Relaxed structures: HfMoAs2

In HfMoAs2, one As atom in 18 (next to 2 Hf and 4 Mo) was replaced by Se or Sb. All runs used one cell of 36 atoms, in which the atoms and the lattice relaxed.

Se substituting for As (next to 2 Hf and 4 Mo) in HfMoAs2 (Imm2), 1 in 18, relaxed in PBEsol:
{"group": "Imm2", "cell": {"a": 10.04, "b": 10.586, "c": 11.738}, "sites": [["As", "2a", 0, 0, 0.1715], ["As", "4c", 0.165, 0, 0.9119], ["As", "4c", 0.1665, 0.5, 0.6716], ["As", "4d", 0, 0.1664, 0.4121], ["As", "4d", 0, 0.3325, 0.1712], ["As", "8e", 0.1666, 0.3333, 0.9123], ["As", "8e", 0.1667, 0.1669, 0.6711], ["Hf", "2a", 0, 0, 0.5827], ["Hf", "4c", 0.1665, 0.5, 0.0829], ["Hf", "4d", 0, 0.333, 0.5827], ["Hf", "8e", 0.1667, 0.1665, 0.0824], ["Mo", "2b", 0, 0.5, 0.8329], ["Mo", "4c", 0.1668, 0, 0.3325], ["Mo", "4d", 0, 0.167, 0.8324], ["Mo", "8e", 0.1671, 0.3334, 0.3325], ["Se", "2b", 0, 0.5, 0.4124]]}

Sb substituting for As (next to 2 Hf and 4 Mo) in HfMoAs2 (Imm2), 1 in 18, relaxed in PBEsol:
{"group": "Imm2", "cell": {"a": 10.057, "b": 10.673, "c": 11.745}, "sites": [["As", "2a", 0, 0, 0.1714], ["As", "4c", 0.166, 0.5, 0.671], ["As", "4c", 0.1664, 0, 0.9106], ["As", "4d", 0, 0.1658, 0.4126], ["As", "4d", 0, 0.3303, 0.1726], ["As", "8e", 0.1647, 0.335, 0.9135], ["As", "8e", 0.1668, 0.1656, 0.6698], ["Hf", "2a", 0, 0, 0.582], ["Hf", "4c", 0.1648, 0.5, 0.0844], ["Hf", "4d", 0, 0.3292, 0.5875], ["Hf", "8e", 0.167, 0.1659, 0.0821], ["Mo", "2b", 0, 0.5, 0.8325], ["Mo", "4c", 0.1676, 0, 0.3329], ["Mo", "4d", 0, 0.167, 0.8318], ["Mo", "8e", 0.1721, 0.3259, 0.3308], ["Sb", "2b", 0, 0.5, 0.4097]]}
